Relaxed structures: BaPbSn2O6

In BaPbSn2O6, a fraction x of the Ba atoms was replaced by Ca. Every composition used one cell of 20 atoms with 2 of these sites, and the atoms and the lattice relaxed.

BaCaPb2Sn4O12 (P4/mmm), unstable to distortion according to a learned potential, relaxed in PBEsol (VASP):
{"group": "P4/mmm", "cell": {"a": 5.765, "c": 8.145}, "sites": [["Ba", "1a", 0, 0, 0], ["Ca", "1c", 0.5, 0.5, 0], ["O", "2e", 0, 0.5, 0.5], ["O", "2f", 0, 0.5, 0], ["O", "8r", 0.2538, 0.2538, 0.2468], ["Pb", "1b", 0, 0, 0.5], ["Pb", "1d", 0.5, 0.5, 0.5], ["Sn", "4i", 0, 0.5, 0.25]]}
